Relaxed structures: WMoS2Te2

One point defect at a time was put into WMoS2Te2: Te vacancy (next to 3 Mo); Mo-on-Te antisite (next to 3 Mo); W vacancy. The perfect cell has 24 atoms. Its lattice was held, and the atoms relaxed.

A neutral Te vacancy (next to 3 Mo) in WMoS2Te2 (P3m1), 24-atom cell, spin-polarized, relaxed in rev-vdW-DF2 (VASP):
{"group": "P3m1", "cell": {"a": 6.695, "c": 13.098}, "sites": [["Mo", "1b", "1/3", "2/3", 0.263], ["Mo", "3d", 0.3206, 0.1603, 0.2618], ["S", "1a", 0, 0, 0.3771], ["S", "1b", "1/3", "2/3", 0.874], ["S", "3d", 0.3329, 0.1664, 0.8744], ["S", "3d", 0.5039, 0.0077, 0.3728], ["Te", "1b", "1/3", "2/3", 0.6139], ["Te", "3d", 0.002, 0.501, 0.1157], ["Te", "3d", 0.3335, 0.1667, 0.6139], ["W", "1a", 0, 0, 0.7608], ["W", "3d", 0.5001, 0.0003, 0.761]]}

A neutral Mo-on-Te antisite (next to 3 Mo) in WMoS2Te2 (P3m1), 24-atom cell, spin-polarized, relaxed in rev-vdW-DF2 (VASP):
{"group": "P3m1", "cell": {"a": 6.695, "c": 13.098}, "sites": [["Mo", "1a", 0, 0, 0.1166], ["Mo", "1b", "1/3", "2/3", 0.2602], ["Mo", "3d", 0.317, 0.1585, 0.261], ["S", "1a", 0, 0, 0.3797], ["S", "1b", "1/3", "2/3", 0.8754], ["S", "3d", 0.0005, 0.5003, 0.3713], ["S", "3d", 0.3301, 0.165, 0.8756], ["Te", "1b", "1/3", "2/3", 0.615], ["Te", "3d", 0.0025, 0.5012, 0.1126], ["Te", "3d", 0.3346, 0.1673, 0.6145], ["W", "1a", 0, 0, 0.7605], ["W", "3d", 0, 0.5, 0.7625]]}

A neutral W vacancy in WMoS2Te2 (P3m1), 24-atom cell, relaxed in rev-vdW-DF2 (VASP):
{"group": "P3m1", "cell": {"a": 6.695, "c": 13.098}, "sites": [["Mo", "1b", "1/3", "2/3", 0.2581], ["Mo", "3d", 0.3343, 0.1672, 0.2591], ["S", "1a", 0, 0, 0.3711], ["S", "1b", "1/3", "2/3", 0.8705], ["S", "3d", 0.0016, 0.5008, 0.3715], ["S", "3d", 0.3097, 0.1549, 0.8735], ["Te", "1a", 0, 0, 0.1139], ["Te", "1b", "1/3", "2/3", 0.6393], ["Te", "3d", 0.338, 0.169, 0.6064], ["Te", "3d", 0.5002, 0.0005, 0.1122], ["W", "3d", 0.5216, 0.0431, 0.7726]]}
